Cu4Ag2Al9 (C2/m)

This crystal was derived from Ag2Al3 (C2/m) by replacing 66.7% of the Ag by Cu in an ordered pattern, then rearranging the Cu and Ag atoms into a pattern of space group C2/m.

Method
The geometry is from r2SCAN (VASP, 500 eV cutoff) under symmetry constraints. Values from the machine-learned potential PET-MAD-S 1.6 follow a separate relaxation.

Computing times, on virtual CPUs of a shared Intel Xeon server
Method | k-points | One run
r2SCAN (VASP) | 7×5×7 | not given
r2SCAN (GPAW) | 7×5×7 | 10 min on 8 CPUs
SCAN+rVV10 (VASP) | 7×5×7 | not given
PET-MAD-S 1.6 | n/a | under 1 s on 1 CPU
One run is the wall time to compute the 15-atom cell from scratch, at fixed geometry with those k-points, plus any analysis of its bands, orbitals and charges, which differs between methods.

The density of states is a broadened average over interpolated bands, and can be 20% or more from the value at the Fermi level itself. The k-mesh alone can make changes of about 3% in the density of states, so its trend here is hardly resolved.

Properties
Property | r2SCAN | PET-MAD-S 1.6
Formation energy (eV/atom) | −0.048 | −0.053
Volume per atom (Å³) | 14.68 | 14.74
Bulk modulus (GPa) | n/a | 98
Density of states within 0.4 eV of E_F (states/eV per atom) | 0.30 | n/a

It has no band gap in r2SCAN.

Stability
At 0 K, PET-MAD-S 1.6 finds no imaginary vibration in a supercell of 60 atoms. In r2SCAN another ordering, of space group C2, lies 4 meV/atom lower.

Structure
The crystal is monoclinic (C2/m). Its primitive cell in fractional coordinates:
a, b, c = 4.729, 6.973, 7.095 Å; α, β, γ = 91.22°, 109.47°, 86.35°
Al 0.001 0.999 0.0076
Al 0.339 0.3325 0.0076
Al 0.67 0.6658 0.0076
Al 0.3901 0.0061 0.7892
Al 0.7315 0.3254 0.7892
Al 0.067 0.6658 0.8017
Al 0.2729 0.6658 0.2134
Al 0.6084 0.0061 0.2259
Al 0.9499 0.3254 0.2259
Cu 0.2041 0.0091 0.4017
Cu 0.53 0.3224 0.4017
Cu 0.8099 0.0091 0.6134
Cu 0.1359 0.3224 0.6134
Ag 0.8677 0.6658 0.4031
Ag 0.4722 0.6658 0.6121